Relaxed structures: PdNi2InSb

In PdNi2InSb, every Ni atom was replaced by Co or Au. Each began in the structure of PdNi2InSb, and the atoms and the lattice relaxed within its symmetry.

PdNi2InSb (P3m1), relaxed in PBEsol (our DFT code):
{"group": "P3m1", "cell": {"a": 4.184, "c": 5.307}, "sites": [["In", "1c", "2/3", "1/3", 0.9927], ["Ni", "1a", 0, 0, 0.7348], ["Ni", "1c", "2/3", "1/3", 0.4977], ["Pd", "1a", 0, 0, 0.2408], ["Sb", "1b", "1/3", "2/3", 0.534]]}

PdNi2InSb (P3m1), relaxed in MS-PBEl (VASP):
{"group": "P3m1", "cell": {"a": 4.201, "c": 5.322}, "sites": [["In", "1c", "2/3", "1/3", 0.9931], ["Ni", "1a", 0, 0, 0.7341], ["Ni", "1c", "2/3", "1/3", 0.4996], ["Pd", "1a", 0, 0, 0.2424], ["Sb", "1b", "1/3", "2/3", 0.5308]]}

PdNi2InSb (P3m1), relaxed in HISS (our DFT code):
{"group": "P3m1", "cell": {"a": 4.155, "c": 5.371}, "sites": [["In", "1c", "2/3", "1/3", 0.9918], ["Ni", "1a", 0, 0, 0.729], ["Ni", "1c", "2/3", "1/3", 0.5024], ["Pd", "1a", 0, 0, 0.2409], ["Sb", "1b", "1/3", "2/3", 0.536]]}

PdCo2InSb (P3m1), relaxed in LDA (VASP):
{"group": "P3m1", "cell": {"a": 4.117, "c": 5.274}, "sites": [["Co", "1a", 0, 0, 0.7281], ["Co", "1c", "2/3", "1/3", 0.4928], ["In", "1c", "2/3", "1/3", 0.9904], ["Pd", "1a", 0, 0, 0.2384], ["Sb", "1b", "1/3", "2/3", 0.5503]]}

PdCo2InSb (P3m1), relaxed in r2SCAN (our DFT code):
{"group": "P3m1", "cell": {"a": 4.169, "c": 5.365}, "sites": [["Co", "1a", 0, 0, 0.7233], ["Co", "1c", "2/3", "1/3", 0.4983], ["In", "1c", "2/3", "1/3", 0.9926], ["Pd", "1a", 0, 0, 0.2364], ["Sb", "1b", "1/3", "2/3", 0.5494]]}

PdCo2InSb (P3m1), relaxed in MS-PBEl (VASP):
{"group": "P3m1", "cell": {"a": 4.169, "c": 5.343}, "sites": [["Co", "1a", 0, 0, 0.7235], ["Co", "1c", "2/3", "1/3", 0.5008], ["In", "1c", "2/3", "1/3", 0.9932], ["Pd", "1a", 0, 0, 0.2391], ["Sb", "1b", "1/3", "2/3", 0.5435]]}

PdCo2InSb (P3m1), relaxed in HSE06 (our DFT code):
{"group": "P3m1", "cell": {"a": 4.147, "c": 5.397}, "sites": [["Co", "1a", 0, 0, 0.7156], ["Co", "1c", "2/3", "1/3", 0.5154], ["In", "1c", "2/3", "1/3", 0.9957], ["Pd", "1a", 0, 0, 0.2356], ["Sb", "1b", "1/3", "2/3", 0.5377]]}

PdAu2InSb (P3m1), unstable to distortion according to a learned potential, relaxed in PBEsol (our DFT code):
{"group": "P3m1", "cell": {"a": 4.329, "c": 6.32}, "sites": [["Au", "1a", 0, 0, 0.7902], ["Au", "1c", "2/3", "1/3", 0.5764], ["In", "1c", "2/3", "1/3", 0.0171], ["Pd", "1a", 0, 0, 0.2264], ["Sb", "1b", "1/3", "2/3", 0.39]]}

PdAu2InSb (P3m1), unstable to distortion according to a learned potential, relaxed in LDA (VASP):
{"group": "P3m1", "cell": {"a": 4.268, "c": 6.37}, "sites": [["Au", "1a", 0, 0, 0.7924], ["Au", "1c", "2/3", "1/3", 0.5799], ["In", "1c", "2/3", "1/3", 0.0159], ["Pd", "1a", 0, 0, 0.2221], ["Sb", "1b", "1/3", "2/3", 0.3898]]}

PdAu2InSb (P3m1), unstable to distortion according to a learned potential, relaxed in MS-PBEl (VASP):
{"group": "P3m1", "cell": {"a": 4.318, "c": 6.418}, "sites": [["Au", "1a", 0, 0, 0.7922], ["Au", "1c", "2/3", "1/3", 0.578], ["In", "1c", "2/3", "1/3", 0.015], ["Pd", "1a", 0, 0, 0.2237], ["Sb", "1b", "1/3", "2/3", 0.391]]}

PdAu2InSb (P3m1), unstable to distortion according to a learned potential, relaxed in HISS (our DFT code) (doubtful: it relaxed to a cell whose proportions differ from the given one's by over 8%):
{"group": "P3m1", "cell": {"a": 4.448, "c": 5.999}, "sites": [["Au", "1a", 0, 0, 0.7833], ["Au", "1c", "2/3", "1/3", 0.561], ["In", "1c", "2/3", "1/3", 0.021], ["Pd", "1a", 0, 0, 0.2447], ["Sb", "1b", "1/3", "2/3", 0.3899]]}

PdAu2InSb (P3m1), unstable to distortion according to a learned potential, relaxed in HSE06 (our DFT code):
{"group": "P3m1", "cell": {"a": 4.448, "c": 6.065}, "sites": [["Au", "1a", 0, 0, 0.7847], ["Au", "1c", "2/3", "1/3", 0.5646], ["In", "1c", "2/3", "1/3", 0.0209], ["Pd", "1a", 0, 0, 0.2418], ["Sb", "1b", "1/3", "2/3", 0.388]]}

PdAu2InSb (P3m1), held on the lattice of PdNi2InSb, relaxed in PBEsol (our DFT code):
{"group": "P3m1", "cell": {"a": 4.184, "c": 5.307}, "sites": [["Au", "1a", 0, 0, 0.7755], ["Au", "1c", "2/3", "1/3", 0.5524], ["In", "1c", "2/3", "1/3", 0.028], ["Pd", "1a", 0, 0, 0.2554], ["Sb", "1b", "1/3", "2/3", 0.3888]]}

PdAu2InSb (P3m1), held on the lattice of PdNi2InSb, relaxed in LDA (VASP):
{"group": "P3m1", "cell": {"a": 4.151, "c": 5.254}, "sites": [["Au", "1a", 0, 0, 0.7754], ["Au", "1c", "2/3", "1/3", 0.5527], ["In", "1c", "2/3", "1/3", 0.0285], ["Pd", "1a", 0, 0, 0.2554], ["Sb", "1b", "1/3", "2/3", 0.388]]}

PdAu2InSb (P3m1), held on the lattice of PdNi2InSb, relaxed in r2SCAN (our DFT code):
{"group": "P3m1", "cell": {"a": 4.2, "c": 5.351}, "sites": [["Au", "1a", 0, 0, 0.7762], ["Au", "1c", "2/3", "1/3", 0.5533], ["In", "1c", "2/3", "1/3", 0.0278], ["Pd", "1a", 0, 0, 0.2542], ["Sb", "1b", "1/3", "2/3", 0.3885]]}

PdAu2InSb (P3m1), held on the lattice of PdNi2InSb, relaxed in MS-PBEl (VASP):
{"group": "P3m1", "cell": {"a": 4.201, "c": 5.322}, "sites": [["Au", "1a", 0, 0, 0.7743], ["Au", "1c", "2/3", "1/3", 0.5511], ["In", "1c", "2/3", "1/3", 0.0271], ["Pd", "1a", 0, 0, 0.2547], ["Sb", "1b", "1/3", "2/3", 0.3929]]}

PdAu2InSb (P3m1), held on the lattice of PdNi2InSb, relaxed in HSE06 (our DFT code):
{"group": "P3m1", "cell": {"a": 4.181, "c": 5.377}, "sites": [["Au", "1a", 0, 0, 0.7767], ["Au", "1c", "2/3", "1/3", 0.5529], ["In", "1c", "2/3", "1/3", 0.0272], ["Pd", "1a", 0, 0, 0.255], ["Sb", "1b", "1/3", "2/3", 0.3881]]}
